Relaxed structures from a DFT study of Be on W's site in WS2 (P63/mmc)

They can include metastable forms and reference structures, such as a clean host or a free molecule. Learned potentials proposed many of the starting structures, and made any amorphous part.

A periodic cell (BeS76W37, charge -2), relaxed in r2SCAN+rVV10:
114
Lattice="-11.0967 -8.2372 0 -12.6819 5.4914 0 -6.341 0 -12.4942" pbc="T T T"
S -8.051 0.803 -11.095
S -20.521 -4.578 -10.962
S -9.537 -1.901 -10.991
S -20.566 0.907 -10.952
S -11.134 0.874 -10.987
S -18.951 3.673 -10.966
S -23.722 -4.588 -10.946
S -14.242 -4.603 -10.907
S -12.677 -1.868 -10.947
S -25.314 -1.844 -10.924
S -22.138 -1.845 -10.943
S -18.963 -1.822 -10.931
S -15.815 -1.848 -10.923
S -23.754 0.883 -10.936
S -17.391 0.917 -10.939
S -14.237 0.899 -10.945
S -15.785 3.653 -10.933
S -15.863 -7.297 -10.785
S -17.391 -4.678 -10.752
W -7.939 -0.943 -9.493
W -9.499 1.772 -9.493
W -25.294 -3.678 -9.373
W -22.121 -3.687 -9.396
W -12.646 -3.682 -9.365
W -18.969 -3.627 -9.357
W -23.719 -0.939 -9.372
W -20.56 -0.913 -9.384
W -17.387 -0.906 -9.368
W -14.23 -0.922 -9.374
W -11.082 -0.948 -9.412
W -22.164 1.809 -9.394
W -18.984 1.846 -9.398
W -15.799 1.822 -9.377
W -12.647 1.813 -9.392
W -17.357 4.55 -9.368
W -14.182 -6.419 -9.338
W -15.784 -3.639 -9.328
Be -17.045 -6.2 -8.995
S -7.762 0.968 -8.097
S -20.531 -4.642 -7.866
S -9.471 -1.829 -7.863
S -11.036 0.891 -7.865
S -19.01 3.699 -7.87
S -15.741 -7.364 -7.759
S -14.205 -4.586 -7.781
S -11.045 -4.593 -7.816
S -25.276 -1.856 -7.798
S -22.126 -1.857 -7.824
S -18.983 -1.798 -7.81
S -15.8 -1.801 -7.792
S -12.639 -1.841 -7.818
S -20.565 0.924 -7.832
S -17.404 0.937 -7.821
S -14.216 0.907 -7.817
S -15.778 3.638 -7.813
S -12.604 3.638 -7.826
S -17.387 -4.493 -7.738
S -17.439 -6.405 -4.696
S -14.266 -6.404 -4.691
S -11.099 -6.406 -4.688
S -22.192 -3.659 -4.691
S -19.026 -3.659 -4.692
S -15.851 -3.66 -4.69
S -12.681 -3.661 -4.688
S -9.513 -3.661 -4.689
S -20.611 -0.914 -4.688
S -17.44 -0.916 -4.691
S -14.267 -0.916 -4.69
S -11.096 -0.915 -4.691
S -7.928 -0.912 -4.695
S -4.758 -0.914 -4.695
S -19.027 1.832 -4.692
S -15.854 1.83 -4.693
S -12.681 1.831 -4.693
S -9.511 1.831 -4.695
S -14.269 4.579 -4.692
W -12.684 -7.321 -3.125
W -20.61 -4.575 -3.13
W -17.439 -4.574 -3.132
W -14.267 -4.576 -3.126
W -11.097 -4.577 -3.126
W -7.929 -4.576 -3.126
W -22.196 -1.829 -3.127
W -19.026 -1.83 -3.127
W -15.853 -1.831 -3.129
W -12.682 -1.831 -3.128
W -9.512 -1.83 -3.129
W -6.343 -1.828 -3.131
W -17.44 0.916 -3.131
W -14.267 0.915 -3.131
W -11.096 0.916 -3.13
W -7.927 0.917 -3.132
W -4.756 0.917 -3.133
W -15.854 3.662 -3.132
W -12.682 3.663 -3.131
S -14.27 -6.407 -1.565
S -11.099 -6.407 -1.562
S -22.194 -3.658 -1.565
S -19.025 -3.66 -1.567
S -15.854 -3.661 -1.566
S -12.679 -3.661 -1.562
S -9.514 -3.661 -1.562
S -6.342 -3.66 -1.568
S -20.613 -0.916 -1.561
S -17.439 -0.914 -1.568
S -14.268 -0.914 -1.568
S -11.096 -0.915 -1.567
S -7.927 -0.914 -1.569
S -4.756 -0.914 -1.57
S -15.853 1.831 -1.571
S -12.682 1.833 -1.57
S -9.512 1.832 -1.569
S -6.342 1.833 -1.571
S -14.268 4.574 -1.567

A periodic cell (BeS76W37, charge -2), relaxed in r2SCAN+rVV10:
114
Lattice="-11.0967 -8.2372 0 -12.6819 5.4914 0 -6.341 0 -12.4942" pbc="T T T"
S -20.587 -4.561 -11.004
S -23.8 -4.535 -10.95
S -17.418 -4.39 -10.992
S -9.589 -1.857 -10.97
S -22.214 -1.796 -10.959
S -19.042 -1.718 -10.982
S -15.853 -1.723 -10.968
S -8.061 0.837 -11.012
S -11.183 0.914 -10.981
S -14.294 -4.582 -10.919
S -25.418 -1.797 -10.905
S -12.729 -1.817 -10.949
S -23.82 0.925 -10.936
S -20.635 0.966 -10.948
S -17.452 0.993 -10.944
S -14.296 0.974 -10.947
S -19.013 3.719 -10.928
S -15.888 3.737 -10.904
S -16.151 -7.125 -10.536
W -18.998 -3.572 -9.475
W -9.547 1.802 -9.483
W -25.366 -3.629 -9.358
W -22.176 -3.645 -9.422
W -12.716 -3.637 -9.374
W -15.844 -3.55 -9.424
W -23.793 -0.901 -9.376
W -20.629 -0.87 -9.402
W -14.288 -0.855 -9.386
W -11.143 -0.906 -9.402
W -7.997 -0.942 -9.435
W -17.45 -0.843 -9.4
W -22.238 1.845 -9.383
W -19.047 1.881 -9.382
W -15.865 1.882 -9.372
W -12.704 1.868 -9.394
W -14.258 -6.365 -9.29
W -17.451 4.586 -9.295
Be -17.187 -6.462 -8.718
S -20.548 -4.586 -7.925
S -17.43 -4.522 -7.915
S -19.035 -1.79 -7.86
S -11.103 0.941 -7.861
S -7.928 0.925 -7.944
S -11.123 -4.559 -7.816
S -14.302 -4.51 -7.807
S -25.326 -1.814 -7.783
S -22.182 -1.826 -7.842
S -15.873 -1.754 -7.828
S -12.711 -1.795 -7.822
S -9.561 -1.814 -7.834
S -6.398 -1.797 -7.816
S -20.632 0.946 -7.828
S -17.462 0.965 -7.821
S -14.274 0.962 -7.819
S -15.832 3.67 -7.782
S -12.646 3.692 -7.834
S -15.728 -7.368 -7.604
S -17.437 -6.406 -4.71
S -14.262 -6.403 -4.7
S -11.098 -6.405 -4.702
S -22.192 -3.66 -4.707
S -19.023 -3.661 -4.71
S -15.851 -3.661 -4.706
S -12.681 -3.662 -4.703
S -9.512 -3.662 -4.704
S -20.61 -0.915 -4.706
S -17.44 -0.915 -4.708
S -14.267 -0.915 -4.707
S -11.096 -0.915 -4.708
S -7.926 -0.914 -4.709
S -4.756 -0.919 -4.703
S -19.025 1.831 -4.705
S -15.853 1.832 -4.706
S -12.681 1.833 -4.707
S -9.51 1.831 -4.712
S -14.267 4.578 -4.703
W -12.681 -7.321 -3.138
W -20.607 -4.575 -3.147
W -17.437 -4.574 -3.147
W -14.266 -4.574 -3.14
W -11.096 -4.574 -3.139
W -7.927 -4.576 -3.143
W -22.194 -1.829 -3.145
W -19.025 -1.83 -3.146
W -15.853 -1.83 -3.146
W -12.681 -1.83 -3.145
W -9.51 -1.829 -3.145
W -6.341 -1.83 -3.143
W -17.438 0.916 -3.146
W -14.266 0.916 -3.146
W -11.095 0.917 -3.147
W -7.926 0.917 -3.149
W -4.754 0.916 -3.147
W -15.851 3.661 -3.142
W -12.68 3.663 -3.144
S -14.268 -6.407 -1.579
S -11.095 -6.406 -1.576
S -22.192 -3.658 -1.582
S -19.024 -3.661 -1.585
S -15.854 -3.66 -1.583
S -12.68 -3.657 -1.578
S -9.51 -3.659 -1.58
S -6.342 -3.662 -1.582
S -20.611 -0.917 -1.581
S -17.439 -0.916 -1.585
S -14.268 -0.915 -1.586
S -11.096 -0.914 -1.585
S -7.926 -0.912 -1.585
S -4.755 -0.914 -1.582
S -15.852 1.828 -1.585
S -12.681 1.831 -1.585
S -9.51 1.832 -1.587
S -6.341 1.832 -1.588
S -14.266 4.575 -1.579

A periodic cell (BeS36W17, charge -2), relaxed in r2SCAN+rVV10:
54
Lattice="9.5115 0 0 4.7557 8.2372 0 0 0 12.4942" pbc="T T T"
S 1.681 0.864 1.459
S 4.829 0.95 1.524
S 3.173 3.69 1.479
S 6.361 3.656 1.527
S 9.496 3.803 1.475
S 4.738 6.458 1.525
S 7.973 6.453 1.476
S 11.14 6.494 1.518
S 8.201 1.091 1.919
W 3.179 1.843 3.01
W 11.087 4.622 3.016
W 7.92 4.656 3.025
W 6.383 7.307 3.015
W 4.758 4.599 3.059
W 9.518 7.346 3.069
W 6.313 1.865 3.156
W 12.674 7.305 3.158
Be 9.263 1.713 3.748
S 1.541 0.93 4.523
S 9.487 3.658 4.533
S 4.695 0.938 4.637
S 3.143 3.671 4.573
S 6.355 3.723 4.63
S 4.799 6.422 4.629
S 7.933 6.443 4.617
S 11.064 6.381 4.647
S 7.771 0.842 4.856
S 3.17 1.833 7.769
S 6.34 1.835 7.769
S 9.515 1.835 7.766
S 4.755 4.578 7.772
S 7.929 4.579 7.768
S 11.096 4.576 7.767
S 6.343 7.324 7.77
S 9.512 7.326 7.77
S 12.684 7.321 7.769
W 1.592 0.922 9.332
W 4.761 0.925 9.331
W 7.934 0.922 9.324
W 3.175 3.666 9.331
W 6.349 3.669 9.331
W 9.518 3.669 9.331
W 4.763 6.415 9.332
W 7.932 6.414 9.332
W 11.104 6.412 9.329
S 3.17 1.829 10.896
S 6.346 1.829 10.89
S 9.511 1.832 10.89
S 4.757 4.579 10.892
S 7.928 4.577 10.891
S 11.097 4.578 10.892
S 6.343 7.327 10.895
S 9.516 7.325 10.892
S 12.682 7.327 10.89

A periodic cell (BeS76W37, charge -2), relaxed in r2SCAN+rVV10:
114
Lattice="-11.0967 -8.2372 0 -12.6819 5.4914 0 -6.341 0 -12.4942" pbc="T T T"
S -15.742 -7.393 -11.005
S -14.292 -4.569 -10.994
S -17.464 -4.406 -10.995
S -25.304 -1.837 -10.979
S -22.174 -1.81 -10.95
S -12.674 -1.807 -10.951
S -19.041 -1.733 -10.97
S -15.845 -1.745 -10.978
S -23.777 0.94 -10.961
S -14.239 0.936 -10.953
S -17.437 0.971 -10.954
S -15.797 3.64 -10.97
S -23.737 -4.572 -10.95
S -20.586 -4.59 -10.923
S -9.491 -1.775 -10.912
S -11.048 0.934 -10.906
S -20.615 0.967 -10.944
S -19.044 3.713 -10.925
S -18.746 -7.144 -10.526
W -14.246 -6.432 -9.471
W -15.88 -3.593 -9.466
W -25.33 -3.659 -9.404
W -12.704 -3.655 -9.416
W -22.17 -3.641 -9.381
W -19.034 -3.562 -9.432
W -23.765 -0.895 -9.402
W -20.61 -0.861 -9.386
W -17.438 -0.859 -9.403
W -14.261 -0.887 -9.395
W -11.103 -0.904 -9.361
W -15.826 1.844 -9.392
W -12.668 1.845 -9.377
W -22.209 1.859 -9.38
W -19.018 1.873 -9.381
W -17.384 4.551 -9.434
W -7.934 -0.924 -9.293
W -9.532 1.855 -9.29
Be -17.671 -6.518 -8.698
S -15.873 -7.313 -7.93
S -17.459 -4.556 -7.926
S -14.324 -4.593 -7.908
S -25.363 -1.815 -7.863
S -15.86 -1.806 -7.855
S -11.125 -4.564 -7.841
S -20.583 -4.517 -7.812
S -22.19 -1.799 -7.83
S -19.02 -1.766 -7.832
S -12.707 -1.841 -7.832
S -9.55 -1.849 -7.786
S -14.26 0.93 -7.825
S -11.143 0.918 -7.786
S -20.614 0.955 -7.822
S -17.427 0.952 -7.829
S -18.974 3.683 -7.814
S -15.817 3.672 -7.838
S -12.664 3.683 -7.823
S -8.073 0.846 -7.601
S -17.438 -6.408 -4.69
S -14.269 -6.409 -4.693
S -11.096 -6.406 -4.69
S -22.193 -3.661 -4.687
S -19.024 -3.663 -4.691
S -15.854 -3.665 -4.694
S -12.684 -3.663 -4.691
S -9.513 -3.663 -4.688
S -20.61 -0.916 -4.69
S -17.438 -0.916 -4.694
S -14.268 -0.916 -4.692
S -11.097 -0.915 -4.688
S -7.925 -0.92 -4.685
S -4.755 -0.915 -4.69
S -19.024 1.831 -4.69
S -15.852 1.832 -4.691
S -12.683 1.833 -4.687
S -9.516 1.834 -4.684
S -14.267 4.577 -4.69
W -12.682 -7.321 -3.13
W -20.61 -4.575 -3.123
W -17.438 -4.577 -3.129
W -14.268 -4.579 -3.129
W -11.099 -4.577 -3.126
W -7.927 -4.578 -3.128
W -22.194 -1.831 -3.125
W -19.024 -1.831 -3.13
W -15.853 -1.833 -3.132
W -12.684 -1.833 -3.128
W -9.512 -1.833 -3.126
W -6.339 -1.831 -3.125
W -17.438 0.915 -3.131
W -14.269 0.915 -3.128
W -11.099 0.915 -3.124
W -7.927 0.914 -3.129
W -4.754 0.915 -3.128
W -15.852 3.662 -3.127
W -12.683 3.663 -3.125
S -14.264 -6.408 -1.564
S -11.097 -6.406 -1.563
S -22.194 -3.659 -1.56
S -19.022 -3.66 -1.565
S -15.852 -3.662 -1.568
S -12.684 -3.662 -1.565
S -9.513 -3.663 -1.564
S -6.341 -3.664 -1.567
S -20.608 -0.917 -1.564
S -17.437 -0.916 -1.57
S -14.27 -0.917 -1.569
S -11.098 -0.918 -1.565
S -7.926 -0.916 -1.566
S -4.754 -0.914 -1.564
S -15.853 1.831 -1.567
S -12.684 1.832 -1.564
S -9.512 1.83 -1.564
S -6.341 1.83 -1.567
S -14.268 4.582 -1.563

A periodic cell (BeS36W17), relaxed in r2SCAN+rVV10:
54
Lattice="9.5115 0 0 4.7557 8.2372 0 0 0 12.4942" pbc="T T T"
S 1.73 0.849 1.401
S 4.801 0.929 1.595
S 7.911 0.88 1.58
S 3.186 3.698 1.622
S 4.763 6.364 1.58
S 7.965 6.406 1.606
S 11.1 6.41 1.617
S 6.456 3.644 1.694
S 9.525 3.715 1.667
Be 9.639 1.726 2.273
W 3.172 1.831 3.114
W 6.325 7.344 3.088
W 6.334 1.782 3.217
W 4.793 4.56 3.177
W 11.13 4.621 3.212
W 12.708 7.283 3.153
W 9.516 7.36 3.165
W 7.987 4.671 3.262
S 1.357 1.075 4.4
S 4.706 0.939 4.724
S 7.946 0.959 4.657
S 3.182 3.656 4.726
S 4.78 6.427 4.706
S 7.889 6.539 4.721
S 11.123 6.472 4.735
S 6.398 3.657 4.753
S 9.508 3.834 4.79
S 3.165 1.825 7.799
S 6.342 1.822 7.795
S 9.512 1.827 7.803
S 4.755 4.574 7.797
S 7.928 4.574 7.796
S 11.092 4.574 7.795
S 6.339 7.325 7.8
S 9.508 7.323 7.798
S 12.682 7.323 7.798
W 1.589 0.92 9.363
W 4.76 0.921 9.355
W 7.931 0.919 9.358
W 3.174 3.665 9.352
W 6.348 3.662 9.351
W 9.516 3.666 9.355
W 4.76 6.411 9.354
W 7.93 6.41 9.354
W 11.101 6.411 9.352
S 3.172 1.834 10.914
S 6.339 1.83 10.914
S 9.508 1.832 10.918
S 4.755 4.572 10.91
S 7.923 4.574 10.912
S 11.096 4.577 10.912
S 6.339 7.316 10.914
S 9.51 7.321 10.913
S 12.679 7.319 10.914

A periodic cell (BeS76W37), relaxed in r2SCAN+rVV10:
114
Lattice="-11.0967 -8.2372 0 -12.6819 5.4914 0 -6.341 0 -12.4942" pbc="T T T"
S -15.697 -7.377 -11.101
S -23.716 -4.56 -10.887
S -14.283 -4.538 -10.879
S -25.293 -1.825 -10.915
S -22.154 -1.834 -10.871
S -19.006 -1.785 -10.862
S -15.843 -1.786 -10.868
S -12.681 -1.827 -10.885
S -9.527 -1.83 -10.893
S -23.769 0.924 -10.893
S -20.601 0.938 -10.885
S -17.423 0.942 -10.895
S -14.249 0.933 -10.89
S -11.105 0.917 -10.88
S -7.974 0.895 -10.91
S -19.031 3.666 -10.926
S -15.801 3.652 -10.921
S -20.507 -4.588 -10.784
S -17.42 -4.51 -10.828
Be -17.309 -6.512 -10.247
W -14.242 -6.422 -9.39
W -17.425 4.594 -9.412
W -22.151 -3.658 -9.295
W -12.677 -3.663 -9.326
W -25.326 -3.65 -9.349
W -15.819 -3.581 -9.281
W -23.75 -0.9 -9.329
W -20.6 -0.876 -9.312
W -17.426 -0.859 -9.307
W -14.251 -0.884 -9.318
W -11.106 -0.911 -9.321
W -7.923 -0.946 -9.341
W -22.196 1.846 -9.327
W -9.538 1.759 -9.263
W -19.005 1.871 -9.338
W -15.835 1.855 -9.338
W -12.677 1.855 -9.323
W -18.957 -3.545 -9.228
S -16.028 -7.179 -8.09
S -14.276 -4.589 -7.774
S -11.089 -4.57 -7.762
S -25.362 -1.818 -7.797
S -22.177 -1.811 -7.752
S -12.681 -1.835 -7.759
S -9.509 -1.822 -7.764
S -7.965 0.93 -7.811
S -20.596 0.965 -7.765
S -17.421 0.979 -7.763
S -14.262 0.95 -7.763
S -18.999 3.717 -7.794
S -15.854 3.709 -7.81
S -12.665 3.681 -7.758
S -20.551 -4.582 -7.731
S -17.433 -4.404 -7.706
S -15.828 -1.757 -7.74
S -19.021 -1.71 -7.719
S -11.149 0.9 -7.741
S -17.439 -6.406 -4.657
S -14.274 -6.408 -4.66
S -11.1 -6.406 -4.658
S -22.193 -3.661 -4.662
S -19.021 -3.66 -4.658
S -15.853 -3.661 -4.655
S -12.684 -3.661 -4.656
S -9.514 -3.659 -4.658
S -20.609 -0.914 -4.659
S -17.435 -0.916 -4.656
S -14.268 -0.917 -4.654
S -11.098 -0.916 -4.655
S -7.928 -0.912 -4.658
S -4.759 -0.909 -4.66
S -19.022 1.834 -4.659
S -15.854 1.831 -4.658
S -12.684 1.828 -4.659
S -9.512 1.827 -4.66
S -14.272 4.579 -4.663
W -12.686 -7.322 -3.099
W -20.609 -4.577 -3.101
W -17.438 -4.575 -3.096
W -14.268 -4.577 -3.097
W -11.098 -4.575 -3.097
W -7.927 -4.573 -3.101
W -22.194 -1.83 -3.099
W -19.023 -1.829 -3.099
W -15.852 -1.831 -3.094
W -12.683 -1.831 -3.094
W -9.511 -1.829 -3.097
W -6.342 -1.828 -3.098
W -17.438 0.917 -3.098
W -14.269 0.916 -3.097
W -11.098 0.916 -3.097
W -7.927 0.917 -3.096
W -4.758 0.917 -3.094
W -15.855 3.663 -3.1
W -12.685 3.662 -3.104
S -14.269 -6.407 -1.535
S -11.099 -6.408 -1.539
S -22.196 -3.665 -1.544
S -19.026 -3.66 -1.537
S -15.851 -3.663 -1.533
S -12.683 -3.663 -1.534
S -9.512 -3.661 -1.537
S -6.344 -3.66 -1.538
S -20.607 -0.911 -1.543
S -17.439 -0.914 -1.536
S -14.268 -0.915 -1.533
S -11.097 -0.915 -1.535
S -7.927 -0.915 -1.535
S -4.757 -0.915 -1.536
S -15.854 1.833 -1.538
S -12.684 1.834 -1.539
S -9.514 1.832 -1.537
S -6.344 1.832 -1.534
S -14.268 4.575 -1.541

A periodic cell (BeS36W17), relaxed in r2SCAN+rVV10:
54
Lattice="9.5115 0 0 4.7557 8.2372 0 0 0 12.4942" pbc="T T T"
S 1.634 0.834 1.489
S 7.839 0.844 1.451
S 4.739 0.901 1.505
S 3.137 3.668 1.516
S 6.347 3.673 1.518
S 7.976 6.307 1.518
S 11.034 6.312 1.503
S 4.753 6.442 1.473
S 9.489 3.347 1.858
W 3.173 1.848 3.047
W 6.292 1.841 3.031
W 6.409 7.322 2.988
W 12.596 7.328 2.974
W 4.736 4.602 3.051
W 11.074 4.557 3.141
W 9.506 7.297 3.066
W 7.924 4.554 3.152
Be 9.55 2.078 3.804
S 7.933 0.94 4.537
S 4.748 6.501 4.53
S 1.598 0.898 4.59
S 4.749 0.919 4.595
S 3.2 3.667 4.634
S 6.288 3.657 4.629
S 7.91 6.447 4.632
S 11.11 6.454 4.628
S 9.495 3.83 4.846
S 3.17 1.827 7.809
S 6.335 1.827 7.809
S 9.508 1.825 7.805
S 4.752 4.576 7.812
S 7.918 4.577 7.809
S 11.099 4.576 7.808
S 6.336 7.32 7.81
S 9.508 7.321 7.81
S 12.679 7.321 7.809
W 1.589 0.92 9.367
W 4.758 0.92 9.371
W 7.928 0.92 9.367
W 3.173 3.664 9.369
W 6.343 3.663 9.368
W 9.514 3.665 9.359
W 4.758 6.415 9.372
W 7.927 6.411 9.368
W 11.1 6.411 9.367
S 3.164 1.828 10.928
S 6.339 1.829 10.926
S 9.508 1.832 10.921
S 4.752 4.576 10.925
S 7.926 4.573 10.922
S 11.089 4.573 10.921
S 6.339 7.325 10.927
S 9.508 7.317 10.925
S 12.673 7.325 10.928

A periodic cell (BeS36W17), relaxed in r2SCAN+rVV10:
54
Lattice="9.5115 0 0 4.7557 8.2372 0 0 0 12.4942" pbc="T T T"
S 1.737 0.846 1.42
S 3.275 3.699 1.535
S 9.552 3.752 1.46
S 8.013 6.418 1.54
S 4.862 0.925 1.597
S 6.42 3.614 1.636
S 11.171 6.443 1.591
S 4.774 6.457 1.63
S 8.072 0.962 1.789
Be 9.872 1.961 2.501
W 3.199 1.864 3.067
W 11.16 4.546 3.084
W 4.816 4.582 3.148
W 8.005 4.617 3.117
W 6.446 7.325 3.095
W 9.551 7.315 3.132
W 12.656 7.308 3.244
W 6.353 1.784 3.256
S 1.449 0.956 4.446
S 9.508 3.536 4.502
S 4.684 0.911 4.695
S 3.204 3.651 4.672
S 6.417 3.674 4.717
S 11.08 6.318 4.705
S 4.825 6.435 4.703
S 7.971 6.419 4.685
S 7.797 0.812 4.864
S 3.167 1.826 7.774
S 6.341 1.826 7.773
S 9.514 1.829 7.777
S 4.758 4.574 7.771
S 7.933 4.573 7.772
S 11.093 4.57 7.772
S 6.343 7.324 7.773
S 9.511 7.32 7.773
S 12.681 7.319 7.772
W 1.589 0.918 9.338
W 4.761 0.918 9.332
W 7.93 0.916 9.331
W 3.175 3.664 9.329
W 6.348 3.663 9.329
W 9.517 3.663 9.337
W 4.76 6.41 9.33
W 7.931 6.409 9.331
W 11.102 6.408 9.33
S 3.174 1.833 10.892
S 6.343 1.829 10.893
S 9.508 1.827 10.897
S 4.758 4.576 10.889
S 7.923 4.575 10.891
S 11.1 4.577 10.891
S 6.34 7.317 10.891
S 9.512 7.321 10.892
S 12.681 7.321 10.893

A periodic cell (BeS36W17, charge -1, atomic moments summing to 0.9 μB), relaxed in r2SCAN+rVV10:
54
Lattice="9.5115 0 0 4.7557 8.2372 0 0 0 12.4942" pbc="T T T"
S 3.132 3.699 1.549
S 9.483 3.905 1.464
S 11.104 6.545 1.537
S 7.881 6.55 1.538
S 4.747 0.99 1.57
S 6.357 3.699 1.561
S 4.736 6.44 1.556
S 1.483 1.011 1.668
S 8.018 1.038 1.695
W 3.151 1.865 3.113
W 6.317 1.87 3.128
W 4.735 4.602 3.106
W 7.952 4.713 3.061
W 11.032 4.691 3.058
W 6.292 7.336 3.145
W 12.681 7.328 3.148
W 9.49 7.4 3.109
Be 9.481 1.18 3.36
S 3.104 3.713 4.63
S 6.378 3.719 4.635
S 9.48 3.745 4.553
S 1.571 0.936 4.708
S 7.892 0.931 4.728
S 4.735 0.977 4.671
S 4.739 6.392 4.706
S 7.917 6.479 4.674
S 11.066 6.464 4.674
S 3.168 1.83 7.814
S 6.34 1.829 7.814
S 9.509 1.833 7.814
S 4.753 4.573 7.817
S 7.926 4.575 7.815
S 11.091 4.574 7.814
S 6.338 7.321 7.815
S 9.509 7.321 7.817
S 12.681 7.321 7.815
W 1.588 0.92 9.373
W 4.759 0.921 9.374
W 7.931 0.92 9.373
W 3.172 3.664 9.376
W 6.346 3.664 9.376
W 9.514 3.667 9.377
W 4.76 6.411 9.376
W 7.928 6.411 9.376
W 11.102 6.41 9.375
S 3.167 1.828 10.936
S 6.341 1.827 10.936
S 9.509 1.83 10.934
S 4.754 4.573 10.934
S 7.924 4.576 10.935
S 11.094 4.576 10.936
S 6.337 7.325 10.934
S 9.511 7.322 10.933
S 12.681 7.324 10.934

A periodic cell (BeS36W17, charge -3, atomic moments summing to 0.8 μB), relaxed in r2SCAN+rVV10:
54
Lattice="9.5115 0 0 4.7557 8.2372 0 0 0 12.4942" pbc="T T T"
S 1.599 0.854 1.544
S 9.488 3.694 1.512
S 7.934 6.397 1.536
S 4.785 0.879 1.579
S 3.17 3.636 1.56
S 6.328 3.594 1.613
S 4.708 6.407 1.626
S 11.101 6.422 1.583
S 8.065 0.977 1.884
Be 9.872 2.022 2.888
W 3.18 1.793 3.11
W 4.732 4.542 3.144
W 7.892 4.599 3.101
W 11.085 4.561 3.097
W 6.37 7.242 3.121
W 9.478 7.279 3.144
W 6.262 1.776 3.228
W 12.611 7.25 3.237
S 9.461 3.492 4.51
S 1.48 0.896 4.555
S 4.669 0.863 4.737
S 3.126 3.616 4.676
S 6.343 3.654 4.7
S 11.021 6.311 4.731
S 4.763 6.38 4.705
S 7.92 6.367 4.712
S 7.761 0.794 4.86
S 3.16 1.838 7.81
S 6.335 1.836 7.805
S 9.504 1.841 7.81
S 4.748 4.585 7.815
S 7.921 4.582 7.814
S 11.087 4.581 7.814
S 6.332 7.331 7.814
S 9.502 7.331 7.812
S 12.673 7.335 7.804
W 1.583 0.928 9.376
W 4.753 0.931 9.373
W 7.923 0.927 9.371
W 3.168 3.671 9.377
W 6.339 3.669 9.377
W 9.509 3.674 9.38
W 4.749 6.423 9.377
W 7.922 6.418 9.377
W 11.097 6.421 9.373
S 3.162 1.836 10.941
S 6.336 1.833 10.941
S 9.502 1.837 10.941
S 4.75 4.585 10.939
S 7.917 4.581 10.94
S 11.09 4.585 10.94
S 6.332 7.332 10.94
S 9.506 7.331 10.937
S 12.672 7.335 10.941

A periodic cell (BeS36W17, charge -3, atomic moments summing to 0.8 μB), relaxed in r2SCAN+rVV10:
54
Lattice="9.5115 0 0 4.7557 8.2372 0 0 0 12.4942" pbc="T T T"
S 9.501 3.799 1.448
S 4.821 0.917 1.532
S 3.164 3.65 1.52
S 6.34 3.644 1.549
S 7.94 6.45 1.522
S 11.141 6.487 1.532
S 1.625 0.887 1.555
S 4.741 6.426 1.57
S 8.178 1.073 1.895
W 7.922 4.62 3.039
W 11.076 4.613 3.032
W 3.205 1.794 3.065
W 4.745 4.569 3.096
W 6.361 7.286 3.093
W 9.522 7.328 3.101
W 6.299 1.838 3.169
W 12.675 7.283 3.184
Be 9.336 1.507 3.699
S 9.489 3.555 4.488
S 1.585 0.892 4.631
S 3.126 3.644 4.609
S 7.944 6.39 4.649
S 4.722 0.906 4.694
S 6.357 3.696 4.652
S 4.781 6.376 4.683
S 11.065 6.358 4.684
S 7.8 0.846 4.861
S 3.159 1.822 7.811
S 6.33 1.824 7.813
S 9.503 1.826 7.811
S 4.744 4.567 7.812
S 7.918 4.567 7.813
S 11.084 4.565 7.811
S 6.331 7.313 7.812
S 9.501 7.315 7.813
S 12.672 7.311 7.811
W 1.579 0.91 9.377
W 4.747 0.913 9.377
W 7.922 0.909 9.371
W 3.162 3.652 9.376
W 6.334 3.656 9.377
W 9.505 3.658 9.381
W 4.747 6.403 9.377
W 7.918 6.402 9.378
W 11.092 6.4 9.376
S 3.158 1.818 10.946
S 6.335 1.819 10.942
S 9.5 1.821 10.942
S 4.745 4.568 10.943
S 7.915 4.568 10.942
S 11.087 4.568 10.943
S 6.329 7.316 10.943
S 9.503 7.315 10.942
S 12.671 7.318 10.942

A periodic cell (BeS36W17, charge -1, atomic moments summing to 0.9 μB), relaxed in r2SCAN+rVV10:
54
Lattice="9.5115 0 0 4.7557 8.2372 0 0 0 12.4942" pbc="T T T"
S 1.745 0.812 1.355
S 4.803 0.912 1.59
S 3.198 3.699 1.587
S 4.742 6.381 1.599
S 7.974 6.36 1.582
S 11.088 6.411 1.589
S 7.943 0.883 1.678
S 6.429 3.619 1.69
S 9.544 3.655 1.67
Be 9.754 1.692 2.397
W 3.17 1.858 3.071
W 6.358 7.3 3.063
W 6.302 1.764 3.24
W 4.776 4.558 3.174
W 7.98 4.625 3.237
W 11.128 4.618 3.188
W 9.503 7.328 3.158
W 12.63 7.263 3.196
S 1.249 1.096 4.282
S 4.644 0.916 4.713
S 3.171 3.635 4.71
S 4.788 6.434 4.694
S 7.883 6.499 4.718
S 7.819 0.85 4.772
S 6.376 3.65 4.753
S 9.52 3.778 4.754
S 11.065 6.415 4.762
S 3.157 1.83 7.814
S 6.333 1.829 7.812
S 9.504 1.831 7.815
S 4.749 4.577 7.812
S 7.92 4.578 7.813
S 11.086 4.576 7.813
S 6.331 7.329 7.814
S 9.502 7.324 7.813
S 12.673 7.325 7.812
W 1.583 0.922 9.381
W 4.754 0.922 9.373
W 7.925 0.921 9.374
W 3.169 3.668 9.372
W 6.341 3.665 9.373
W 9.511 3.667 9.375
W 4.753 6.413 9.372
W 7.924 6.412 9.373
W 11.096 6.412 9.373
S 3.166 1.836 10.933
S 6.333 1.831 10.936
S 9.5 1.833 10.939
S 4.75 4.576 10.934
S 7.917 4.576 10.935
S 11.088 4.578 10.935
S 6.331 7.317 10.932
S 9.503 7.323 10.935
S 12.672 7.322 10.936
